Relaxed structures: Ge2Si

In Ge2Si at 4 GPa, every Ge atom was replaced by Sn or Pb. Each began in the structure of Ge2Si, and the atoms and the lattice relaxed at 4 GPa within its symmetry.

Sn2Si (Imm2), at 4 GPa, relaxed in PBEsol (VASP):
{"group": "Imm2", "cell": {"a": 4.262, "b": 12.8, "c": 6.049}, "sites": [["Si", "4d", 0, 0.1686, 0.0012], ["Sn", "2a", 0, 0, 0.7788], ["Sn", "2b", 0, 0.5, 0.9968], ["Sn", "4d", 0, 0.3229, 0.736]]}

Pb2Si (Imm2), at 4 GPa, relaxed in PBEsol (VASP):
{"group": "Imm2", "cell": {"a": 4.347, "b": 13.228, "c": 6.346}, "sites": [["Pb", "2a", 0, 0, 0.7883], ["Pb", "2b", 0, 0.5, 0.989], ["Pb", "4d", 0, 0.3178, 0.7339], ["Si", "4d", 0, 0.1681, 0.0025]]}
